Computed properties of BeGaSiN3 (Cc)

BeGaSiN3 was built from BeAlSiN3 (Cc) by replacing Al by Ga.

Method
We optimised the atoms and lattice with plane-wave r2SCAN in VASP, keeping the symmetry. We then ran RPA@r2SCAN (VASP) on the result. For comparison we relaxed it with the hybrid HSE06 (VASP) and PBEsol (VASP).

Computing times, on virtual CPUs of a shared Intel Xeon server
Method | k-points | One run
r2SCAN (VASP) | 6×6×6 | not given
PBEsol (VASP) | 6×6×6 | not given
SCAN (GPAW) | 6×6×6 | 17 min on 2 CPUs
HSE06 (VASP) | 3×3×3 | not given
RPA@r2SCAN (VASP) | n/a | not given
One run is the wall time to compute the 12-atom cell from scratch, at fixed geometry with those k-points, plus any analysis of its bands, orbitals and charges, which differs between methods. Semilocal runs correct the energies, forces and stresses of HSE06 (VASP) for a coarse k-mesh, and a single run's time leaves them out. The RPA's time for a cell covers about twenty starts of its program, on the primitive cell and several k-meshes, which count as one run.

The RPA's numerical error is about 5 meV per atom in a crystal with a clear gap and 15 in one without, or at times three times that, so it doesn't resolve smaller differences. The HSE06 k-mesh is coarse, which can put its gap about 0.05 eV off.

Structure
The crystal is monoclinic, Cc (No. 9), with a = 8.939 Å, b = 5.158 Å, c = 5.669 Å, β = 121.3°. Its sites are Be 4a (0.000, 0.084, 0); N 4a (0.028, 0.403, 0.118), 4a (0.218, 0.059, 0.647), 4a (0.388, 0.402, 0.124); Ga 4a (0.173, 0.583, 0.012); Si 4a (0.340, 0.084, 0.015). Be has 4 N at 1.75 to 1.83 Å; Ga has 4 N at 1.92 to 1.95 Å; Si has 4 N at 1.73 to 1.79 Å.

Properties
Property | r2SCAN | HSE06 | PBEsol | RPA@r2SCAN
Band gap (eV) | 4.68 | 5.67 | 4.08 | n/a
Formation energy (eV/atom) | −1.140 | −1.062 | −1.083 | −1.071
Volume per atom (Å³) | 9.31 | 9.23 | 9.28 | n/a
Mean static permittivity | n/a | n/a | 9.7 | n/a
Bulk modulus (GPa) | 219 | n/a | 213 | n/a
Harmonic-mean electron mass (m_e) | 0.366 | 0.369 | 0.360 | n/a
Harmonic-mean hole mass (m_e) | 0.81 | 0.79 | 0.79 | n/a
Mean electronic permittivity | n/a | n/a | 4.99 | n/a

In r2SCAN the gap is direct; the valence edge is mainly N p; the conduction edge is mainly N s and Ga s.

Stability
At 0 K, PBEsol finds no imaginary vibration at the zone centre.